Computed properties of CuGaF2Cl2 (P4mm)

This crystal was derived from CuAlF2Cl2 (P4mm; itself made from PbFCl by substitution) by replacing Al by Ga.

Method
GPAW relaxed the cell in PBE+D3(BJ), with GPAW's PBE PAW data sets, plane waves to 600 eV, Gaussian smearing of 0.1 eV, D3(BJ) dispersion.

Computing times, on virtual CPUs of a shared server
Method | k-points | One run
PBE+D3(BJ) (GPAW) | 10×10×4 | 2.9 min on 2 CPUs
One run is the wall time to compute the 6-atom cell from scratch, at fixed geometry with those k-points, plus any analysis of its bands, orbitals and charges, which differs between methods.

A machine-learned potential finds that this structure, once disturbed, distorts and gains at least 277 meV per atom. The density of states is a broadened average over interpolated bands, and can be 20% or more from the value at the Fermi level itself. The orbitals' densities at the program's own Fermi level add up to more than the PBE+D3(BJ) density of states. Two such values in three are over 10% too low, and some by half.

Properties
Property | PBE+D3(BJ)
Formation energy (eV/atom) | −1.242
Volume per atom (Å³) | 19.56
Density of states at E_F (states/eV per atom) | 0.32

It has no band gap in PBE+D3(BJ), and the states at the Fermi level are mainly Cu d and Cl p. In VASP, PBE+D3(BJ) gives a volume per atom of 19.16 Å³. Local-orbital LDA in the program CP2K disagrees on the volume per atom, giving 17.40 Å³.

Structure
The crystal is tetragonal (P4mm). Its primitive cell in extended XYZ format, in Å:
6
Lattice="3.761 0 0 0 3.761 0 0 0 8.2958" pbc="T T T"
F 1.88 0 7.627
F 0 1.88 7.627
Ga 0 0 7.996
Cl 1.88 1.88 5.028
Cl 0 0 1.976
Cu 1.88 1.88 2.929